Relaxed structures: Rb3AuSn4

Films of Rb3AuSn4 were cut with (001) or (100) faces. Each has the bulk's composition, and bare surfaces. The in-plane lattice was held at the bulk's, and all atoms relaxed.

Rb3AuSn4 (Pmmn), relaxed in r2SCAN+D3(BJ):
{"group": "Pmmn", "origin": 2, "cell": {"a": 7.197, "b": 12.969, "c": 6.595}, "sites": [["Au", "2b", 0.25, 0.75, 0.1853], ["Rb", "2a", 0.25, 0.25, 0.9421], ["Rb", "4e", 0.25, 0.0086, 0.331], ["Sn", "4e", 0.25, 0.6302, 0.8333], ["Sn", "4f", 0.0342, 0.75, 0.5395]]}

The (001) surface of Rb3AuSn4 (Pmmn), 13.1 Å film, relaxed in HSE06:
32
Lattice="7.2966 0 0 0 13.3401 0 0 0 25.6309" pbc="T T F"
Sn 2.173 0 6.623
Sn 5.124 0 6.623
Rb 0 2.974 6.999
Rb 0 10.366 6.999
Au 0 6.67 8.378
Sn 3.648 1.584 8.587
Sn 3.648 11.756 8.587
Rb 3.648 6.67 8.948
Rb 0 0 9.874
Sn 0 5 10.504
Sn 0 8.34 10.504
Au 3.648 0 10.908
Rb 3.648 3.46 11.679
Rb 3.648 9.88 11.679
Sn 1.565 6.67 12.327
Sn 5.732 6.67 12.327
Sn 2.083 0 13.304
Sn 5.213 0 13.304
Rb 0 3.21 13.952
Rb 0 10.13 13.952
Au 0 6.67 14.723
Sn 3.648 1.67 15.127
Sn 3.648 11.67 15.127
Rb 3.648 6.67 15.757
Rb 0 0 16.683
Sn 0 5.086 17.044
Sn 0 8.254 17.044
Au 3.648 0 17.253
Rb 3.648 3.696 18.632
Rb 3.648 9.644 18.632
Sn 1.475 6.67 19.008
Sn 5.821 6.67 19.008

The (001) surface of Rb3AuSn4 (Pmmn), 13.1 Å film, relaxed in PBEsol:
32
Lattice="7.0955 0 0 0 13.1134 0 0 0 25.6309" pbc="T T F"
Sn 2.036 0 6.688
Sn 5.06 0 6.688
Rb 0 3.044 7.107
Rb 0 10.07 7.107
Au 0 6.557 8.452
Sn 3.548 1.582 8.61
Sn 3.548 11.531 8.61
Rb 3.548 6.557 8.962
Rb 0 0 9.916
Sn 0 4.906 10.574
Sn 0 8.207 10.574
Au 3.548 0 10.904
Rb 3.548 3.39 11.693
Rb 3.548 9.724 11.693
Sn 1.587 6.557 12.393
Sn 5.508 6.557 12.393
Sn 1.961 0 13.238
Sn 5.135 0 13.238
Rb 0 3.167 13.938
Rb 0 9.946 13.938
Au 0 6.557 14.727
Sn 3.548 1.65 15.057
Sn 3.548 11.463 15.057
Rb 3.548 6.557 15.715
Rb 0 0 16.669
Sn 0 4.975 17.021
Sn 0 8.139 17.021
Au 3.548 0 17.178
Rb 3.548 3.513 18.524
Rb 3.548 9.601 18.524
Sn 1.512 6.557 18.943
Sn 5.584 6.557 18.943

The (001) surface of Rb3AuSn4 (Pmmn), 13.1 Å film, relaxed in r2SCAN:
32
Lattice="7.2844 0 0 0 13.1828 0 0 0 25.6309" pbc="T T F"
Sn 2.146 0 6.647
Sn 5.139 0 6.647
Rb 0 3.023 7.024
Rb 0 10.159 7.024
Au 0 6.591 8.417
Sn 3.642 1.596 8.573
Sn 3.642 11.587 8.573
Rb 3.642 6.591 8.938
Rb 0 0 9.904
Sn 0 4.931 10.546
Sn 0 8.251 10.546
Au 3.642 0 10.873
Rb 3.642 3.429 11.696
Rb 3.642 9.754 11.696
Sn 1.565 6.591 12.379
Sn 5.719 6.591 12.379
Sn 2.077 0 13.252
Sn 5.207 0 13.252
Rb 0 3.162 13.935
Rb 0 10.021 13.935
Au 0 6.591 14.758
Sn 3.642 1.66 15.085
Sn 3.642 11.523 15.085
Rb 3.642 6.591 15.727
Rb 0 0 16.693
Sn 0 4.996 17.058
Sn 0 8.187 17.058
Au 3.642 0 17.214
Rb 3.642 3.568 18.607
Rb 3.642 9.615 18.607
Sn 1.497 6.591 18.984
Sn 5.788 6.591 18.984

The (001) surface of Rb3AuSn4 (Pmmn), 13.1 Å film, relaxed in r2SCAN+D3(BJ):
32
Lattice="7.1975 0 0 0 12.9666 0 0 0 25.6309" pbc="T T F"
Sn 2.099 0 6.646
Sn 5.099 0 6.646
Rb 0 3.025 7.024
Rb 0 9.941 7.024
Au 0 6.483 8.437
Sn 3.599 1.596 8.561
Sn 3.599 11.37 8.561
Rb 3.599 6.483 8.937
Rb 0 0 9.91
Sn 0 4.826 10.571
Sn 0 8.14 10.571
Au 3.599 0 10.859
Rb 3.599 3.378 11.699
Rb 3.599 9.589 11.699
Sn 1.566 6.483 12.397
Sn 5.631 6.483 12.397
Sn 2.032 0 13.234
Sn 5.165 0 13.234
Rb 0 3.106 13.932
Rb 0 9.861 13.932
Au 0 6.483 14.772
Sn 3.599 1.657 15.06
Sn 3.599 11.31 15.06
Rb 3.599 6.483 15.721
Rb 0 0 16.694
Sn 0 4.887 17.069
Sn 0 8.08 17.069
Au 3.599 0 17.194
Rb 3.599 3.458 18.607
Rb 3.599 9.509 18.607
Sn 1.5 6.483 18.985
Sn 5.697 6.483 18.985

The (100) surface of Rb3AuSn4 (Pmmn), 10.6 Å film, relaxed in r2SCAN+D3(BJ):
24
Lattice="12.9666 0 0 0 6.5958 0 0 0 23.2258" pbc="T T F"
Sn 0 2.93 6.419
Rb 3.178 4.294 7.791
Rb 9.789 4.294 7.791
Sn 1.538 1.032 8.034
Sn 11.429 1.032 8.034
Au 0 5.286 8.057
Rb 6.483 0.504 8.341
Sn 0 2.975 9.594
Sn 6.483 3.739 10.074
Au 6.483 1.377 11.613
Rb 3.019 2.286 11.613
Rb 9.948 2.286 11.613
Sn 4.894 5.646 11.613
Sn 8.073 5.646 11.613
Rb 0 6.17 11.613
Sn 6.483 3.739 13.152
Sn 0 2.975 13.632
Rb 6.483 0.504 14.885
Sn 1.538 1.032 15.191
Sn 11.429 1.032 15.191
Au 0 5.286 15.168
Rb 3.178 4.294 15.434
Rb 9.789 4.294 15.434
Sn 0 2.93 16.807
